Relaxed structures: SnTe3

In SnTe3, every Sn atom was replaced by Ge, Pt or Pb. Each began in the structure of SnTe3, and the atoms and the lattice relaxed within its symmetry.

SnTe3 (P4/mmm), relaxed in MS-PBEl (VASP):
{"group": "P4/mmm", "cell": {"a": 4.439, "c": 6.444}, "sites": [["Sn", "1a", 0, 0, 0], ["Te", "1b", 0, 0, 0.5], ["Te", "1c", 0.5, 0.5, 0], ["Te", "1d", 0.5, 0.5, 0.5]]}

SnTe3 (P4/mmm), relaxed in SCAN (VASP):
{"group": "P4/mmm", "cell": {"a": 4.433, "c": 6.435}, "sites": [["Sn", "1a", 0, 0, 0], ["Te", "1b", 0, 0, 0.5], ["Te", "1c", 0.5, 0.5, 0], ["Te", "1d", 0.5, 0.5, 0.5]]}

GeTe3 (P4/mmm), unstable to distortion according to a learned potential, relaxed in MS-PBEl (VASP):
{"group": "P4/mmm", "cell": {"a": 4.329, "c": 6.273}, "sites": [["Ge", "1a", 0, 0, 0], ["Te", "1b", 0, 0, 0.5], ["Te", "1c", 0.5, 0.5, 0], ["Te", "1d", 0.5, 0.5, 0.5]]}

GeTe3 (P4/mmm), unstable to distortion according to a learned potential, relaxed in SCAN (VASP):
{"group": "P4/mmm", "cell": {"a": 4.33, "c": 6.242}, "sites": [["Ge", "1a", 0, 0, 0], ["Te", "1b", 0, 0, 0.5], ["Te", "1c", 0.5, 0.5, 0], ["Te", "1d", 0.5, 0.5, 0.5]]}

PtTe3 (P4/mmm), unstable to distortion according to a learned potential, relaxed in PBEsol (VASP):
{"group": "P4/mmm", "cell": {"a": 4.172, "c": 5.784}, "sites": [["Pt", "1a", 0, 0, 0], ["Te", "1b", 0, 0, 0.5], ["Te", "1c", 0.5, 0.5, 0], ["Te", "1d", 0.5, 0.5, 0.5]]}

PtTe3 (P4/mmm), unstable to distortion according to a learned potential, relaxed in MS-PBEl (VASP):
{"group": "P4/mmm", "cell": {"a": 4.178, "c": 5.792}, "sites": [["Pt", "1a", 0, 0, 0], ["Te", "1b", 0, 0, 0.5], ["Te", "1c", 0.5, 0.5, 0], ["Te", "1d", 0.5, 0.5, 0.5]]}

PtTe3 (P4/mmm), unstable to distortion according to a learned potential, relaxed in SCAN (VASP):
{"group": "P4/mmm", "cell": {"a": 4.168, "c": 5.792}, "sites": [["Pt", "1a", 0, 0, 0], ["Te", "1b", 0, 0, 0.5], ["Te", "1c", 0.5, 0.5, 0], ["Te", "1d", 0.5, 0.5, 0.5]]}

PbTe3 (P4/mmm), unstable to distortion according to a learned potential, relaxed in MS-PBEl (VASP):
{"group": "P4/mmm", "cell": {"a": 4.507, "c": 6.51}, "sites": [["Pb", "1a", 0, 0, 0], ["Te", "1b", 0, 0, 0.5], ["Te", "1c", 0.5, 0.5, 0], ["Te", "1d", 0.5, 0.5, 0.5]]}

PbTe3 (P4/mmm), unstable to distortion according to a learned potential, relaxed in SCAN (VASP):
{"group": "P4/mmm", "cell": {"a": 4.501, "c": 6.496}, "sites": [["Pb", "1a", 0, 0, 0], ["Te", "1b", 0, 0, 0.5], ["Te", "1c", 0.5, 0.5, 0], ["Te", "1d", 0.5, 0.5, 0.5]]}

PbTe3 (P4/mmm), held on the lattice of SnTe3, relaxed in r2SCAN (VASP):
{"group": "P4/mmm", "cell": {"a": 4.465, "c": 6.497}, "sites": [["Pb", "1a", 0, 0, 0], ["Te", "1b", 0, 0, 0.5], ["Te", "1c", 0.5, 0.5, 0], ["Te", "1d", 0.5, 0.5, 0.5]]}

PbTe3 (P4/mmm), held on the lattice of SnTe3, relaxed in PBEsol (VASP):
{"group": "P4/mmm", "cell": {"a": 4.415, "c": 6.405}, "sites": [["Pb", "1a", 0, 0, 0], ["Te", "1b", 0, 0, 0.5], ["Te", "1c", 0.5, 0.5, 0], ["Te", "1d", 0.5, 0.5, 0.5]]}

PbTe3 (P4/mmm), held on the lattice of SnTe3, relaxed in MS-PBEl (VASP):
{"group": "P4/mmm", "cell": {"a": 4.438, "c": 6.449}, "sites": [["Pb", "1a", 0, 0, 0], ["Te", "1b", 0, 0, 0.5], ["Te", "1c", 0.5, 0.5, 0], ["Te", "1d", 0.5, 0.5, 0.5]]}

PbTe3 (P4/mmm), held on the lattice of SnTe3, relaxed in SCAN (VASP):
{"group": "P4/mmm", "cell": {"a": 4.432, "c": 6.44}, "sites": [["Pb", "1a", 0, 0, 0], ["Te", "1b", 0, 0, 0.5], ["Te", "1c", 0.5, 0.5, 0], ["Te", "1d", 0.5, 0.5, 0.5]]}
